Mg10Al3In (Cm)

Mg10Al3In was built from Mg5In2 (C2/m) by replacing 75% of the In by Al in an ordered pattern.

Method
PBE: plane-wave DFT (VASP), gave the structure
PET-MAD-S 1.6: machine-learned potential, relaxed for itself

Computing times, on virtual CPUs of a shared server
Method | k-points | One run
PBE (VASP) | 6×6×5 | 3 min on 2 CPUs
r2SCAN (VASP) | 6×6×5 | 6.4 min on 4 CPUs
PET-MAD-S 1.6 | n/a | under 1 s on 1 CPU
One run is the wall time to compute the 14-atom cell from scratch, at fixed geometry with those k-points, plus any analysis of its bands, orbitals and charges, which differs between methods.

The density of states is a broadened average over interpolated bands, and can be 20% or more from the value at the Fermi level itself.

Properties
Formation energy (eV/atom): PBE gives −0.011, PET-MAD-S 1.6 gives −0.027
Volume per atom (Å³): PBE gives 21.95, PET-MAD-S 1.6 gives 21.55
Bulk modulus (GPa): PET-MAD-S 1.6 gives 46
Density of states within 0.4 eV of E_F (states/eV per atom): PBE gives 0.38

It has no band gap in PBE, and the states at the Fermi level are mainly Mg s, Mg p and Al p.

Stability
At 0 K, PET-MAD-S 1.6 finds no imaginary vibration at the zone centre.

Structure
{"space_group": "Cm (No. 8)", "abc_angstrom": [15.531, 6.11, 7.268], "angles": [90, 116.97, 90], "sites": [["Mg", "2a", 0.5884, 0, 0.929], ["Mg", "2a", 0.4106, 0, 0.0708], ["Mg", "2a", 0.9161, 0, 0.7614], ["Mg", "2a", 0.0823, 0, 0.2448], ["Mg", "4b", 0.4978, 0.2485, 0.4946], ["Mg", "4b", 0.2688, 0.2523, 0.285], ["Mg", "4b", 0.2341, 0.2525, 0.7163], ["Al", "2a", 0.618, 0, 0.3495], ["Al", "2a", 0.3823, 0, 0.651], ["Al", "2a", 0.8723, 0, 0.1084], ["In", "2a", 0.1286, 0, 0.8932]]}